Relaxed structures: In2Al2N3P

Films of In2Al2N3P with (11-20) faces were cut to different thicknesses. Each has the bulk's composition, and bare surfaces. Indices refer to the conventional cell of the ordered crystal (P3m1). The in-plane lattice was held at the bulk's, and all atoms relaxed.

In2Al2N3P (P3m1), relaxed in r2SCAN:
{"group": "P3m1", "cell": {"a": 3.425, "c": 11.678}, "sites": [["Al", "1a", 0, 0, 0.2784], ["Al", "1c", "2/3", "1/3", 0.4815], ["In", "1a", 0, 0, 0.7081], ["In", "1c", "2/3", "1/3", 0.048], ["N", "1a", 0, 0, 0.4387], ["N", "1c", "2/3", "1/3", 0.2358], ["N", "1c", "2/3", "1/3", 0.6419], ["P", "1a", 0, 0, 0.9276]]}

In2Al2N3P (P3m1), relaxed in PBEsol:
{"group": "P3m1", "cell": {"a": 3.393, "c": 11.791}, "sites": [["Al", "1a", 0, 0, 0.2789], ["Al", "1c", "2/3", "1/3", 0.4808], ["In", "1a", 0, 0, 0.7074], ["In", "1c", "2/3", "1/3", 0.0509], ["N", "1a", 0, 0, 0.4384], ["N", "1c", "2/3", "1/3", 0.237], ["N", "1c", "2/3", "1/3", 0.6405], ["P", "1a", 0, 0, 0.9261]]}

The (11-20) surface of In2Al2N3P (P3m1), 5.1 Å film, relaxed in r2SCAN:
24
Lattice="11.6767 0 0 0 5.9323 0 0 0 16.3846" pbc="T T F"
P 0.695 2.638 5.791
In 11.179 4.777 6.311
In 3.081 3.238 6.532
N 4.18 4.987 6.475
N 6.646 3.059 6.738
N 9.136 4.867 6.705
Al 5.924 4.733 6.831
Al 8.422 3.197 6.872
N 6.594 0.048 8.192
Al 8.573 0.02 8.192
In 3.4 0.101 8.192
Al 5.98 2.016 8.192
N 9.155 1.962 8.192
N 4.031 2.12 8.192
In 11.43 2.083 8.192
P 0.839 5.777 8.192
Al 8.422 3.197 9.513
N 6.646 3.059 9.646
Al 5.924 4.733 9.553
N 9.136 4.867 9.679
In 3.081 3.238 9.853
N 4.18 4.987 9.909
In 11.179 4.777 10.074
P 0.695 2.638 10.594

The (11-20) surface of In2Al2N3P (P3m1), 5.1 Å film, relaxed in PBEsol:
24
Lattice="11.7932 0 0 0 5.8759 0 0 0 16.3846" pbc="T T F"
P 0.705 2.602 5.812
In 11.285 4.735 6.329
In 3.089 3.215 6.549
N 4.22 4.943 6.467
N 6.722 3.017 6.726
N 9.237 4.834 6.691
Al 5.973 4.681 6.835
Al 8.506 3.168 6.873
N 6.663 0.05 8.192
Al 8.662 0.02 8.192
In 3.437 0.096 8.192
N 9.255 1.938 8.192
Al 6.046 1.99 8.192
N 4.079 2.107 8.192
In 11.531 2.074 8.192
P 0.862 5.722 8.192
Al 8.506 3.168 9.512
Al 5.973 4.681 9.549
N 6.722 3.017 9.659
N 9.237 4.834 9.693
In 3.089 3.215 9.836
N 4.22 4.943 9.918
In 11.285 4.735 10.055
P 0.705 2.602 10.572

The (11-20) surface of In2Al2N3P (P3m1), 6.8 Å film, relaxed in r2SCAN:
32
Lattice="11.6767 0 0 0 5.9323 0 0 0 18.077" pbc="T T F"
P 0.706 2.645 5.568
In 11.2 4.731 6.234
In 3.038 3.2 6.542
N 4.155 4.94 6.515
N 9.204 4.842 6.816
N 6.66 3.115 6.866
Al 8.418 3.225 7.039
Al 5.88 4.738 6.971
In 11.322 2.037 7.895
In 3.329 0.098 8.116
N 4.065 2.085 8.113
P 0.797 5.792 8.078
Al 8.555 0.037 8.153
N 6.592 0.061 8.204
N 9.12 1.943 8.208
Al 5.98 1.992 8.156
N 6.592 3.027 9.873
Al 8.555 3.003 9.924
N 9.12 4.909 9.869
Al 5.98 4.958 9.921
P 0.797 2.826 9.999
In 3.329 3.064 9.961
N 4.065 5.051 9.963
In 11.322 5.003 10.182
Al 8.418 0.259 11.038
Al 5.88 1.772 11.105
N 6.66 0.148 11.211
N 9.204 1.876 11.261
In 3.038 0.234 11.535
N 4.155 1.974 11.562
In 11.2 1.765 11.843
P 0.706 5.611 12.509

The (11-20) surface of In2Al2N3P (P3m1), 6.8 Å film, relaxed in PBEsol:
32
Lattice="11.7932 0 0 0 5.8759 0 0 0 18.077" pbc="T T F"
P 0.711 2.604 5.6
In 11.307 4.69 6.25
N 4.192 4.897 6.516
In 3.042 3.177 6.565
N 9.302 4.811 6.797
N 6.736 3.072 6.851
Al 8.502 3.198 7.038
Al 5.926 4.685 6.979
In 11.423 2.024 7.913
In 3.362 0.095 8.125
N 4.114 2.072 8.11
P 0.819 5.734 8.083
Al 8.644 0.035 8.16
N 6.663 0.058 8.211
N 9.219 1.926 8.219
Al 6.045 1.969 8.162
N 6.663 2.996 9.866
Al 8.644 2.973 9.917
Al 6.045 4.907 9.915
N 9.219 4.864 9.858
P 0.819 2.796 9.994
In 3.362 3.033 9.952
N 4.114 5.01 9.967
In 11.423 4.962 10.164
Al 8.502 0.26 11.039
Al 5.926 1.748 11.098
N 6.736 0.134 11.226
N 9.302 1.874 11.279
In 3.042 0.239 11.512
N 4.192 1.959 11.561
In 11.307 1.752 11.827
P 0.711 5.542 12.477

The (11-20) surface of In2Al2N3P (P3m1), 8.5 Å film, relaxed in r2SCAN:
40
Lattice="11.6767 0 0 0 5.9323 0 0 0 19.7693" pbc="T T F"
P 0.689 2.636 5.484
In 11.139 4.732 6.082
In 3.036 3.214 6.499
N 4.18 4.939 6.486
N 6.665 3.102 6.917
N 9.201 4.846 6.865
Al 5.887 4.727 6.999
Al 8.419 3.225 7.084
In 11.336 2.023 7.814
P 0.811 5.775 7.868
In 3.334 0.087 8.098
N 4.058 2.078 8.099
Al 8.538 0.025 8.242
Al 5.978 1.999 8.241
N 6.589 0.06 8.27
N 9.128 1.938 8.273
P 0.766 2.861 9.885
Al 8.518 2.937 9.885
N 6.569 2.951 9.885
In 3.335 3.062 9.885
N 9.002 4.936 9.885
N 4.139 5.044 9.885
Al 6.043 4.989 9.885
In 11.201 5.009 9.885
Al 8.538 0.025 11.527
N 6.589 0.06 11.5
N 9.128 1.938 11.496
Al 5.978 1.999 11.529
In 3.334 0.087 11.672
N 4.058 2.078 11.67
P 0.811 5.775 11.901
In 11.336 2.023 11.955
Al 8.419 3.225 12.685
Al 5.887 4.727 12.77
N 6.665 3.102 12.853
N 9.201 4.846 12.904
In 3.036 3.214 13.27
N 4.18 4.939 13.283
In 11.139 4.732 13.687
P 0.689 2.636 14.286

The (11-20) surface of In2Al2N3P (P3m1), 8.5 Å film, relaxed in PBEsol:
40
Lattice="11.7932 0 0 0 5.8759 0 0 0 19.7693" pbc="T T F"
P 0.694 2.587 5.531
In 11.254 4.701 6.088
In 3.037 3.189 6.526
N 4.212 4.895 6.487
N 6.741 3.064 6.905
N 9.309 4.814 6.855
Al 5.928 4.676 7.008
Al 8.505 3.201 7.083
In 11.435 2.006 7.838
P 0.829 5.704 7.891
In 3.364 0.085 8.107
N 4.107 2.065 8.1
Al 8.623 0.027 8.239
Al 6.042 1.976 8.243
N 6.66 0.061 8.27
N 9.227 1.919 8.278
P 0.79 2.837 9.885
N 6.64 2.928 9.885
Al 8.603 2.915 9.885
In 3.375 3.031 9.885
Al 6.11 4.931 9.885
N 9.091 4.887 9.885
N 4.192 5.002 9.885
In 11.286 4.963 9.885
Al 8.623 0.027 11.53
N 6.66 0.061 11.499
N 9.227 1.919 11.491
Al 6.042 1.976 11.526
In 3.364 0.085 11.663
N 4.107 2.065 11.669
In 11.435 2.006 11.931
P 0.829 5.704 11.879
Al 8.505 3.201 12.686
Al 5.928 4.676 12.761
N 6.741 3.064 12.865
N 9.309 4.814 12.914
In 3.037 3.189 13.243
N 4.212 4.895 13.283
In 11.254 4.701 13.681
P 0.694 2.587 14.238
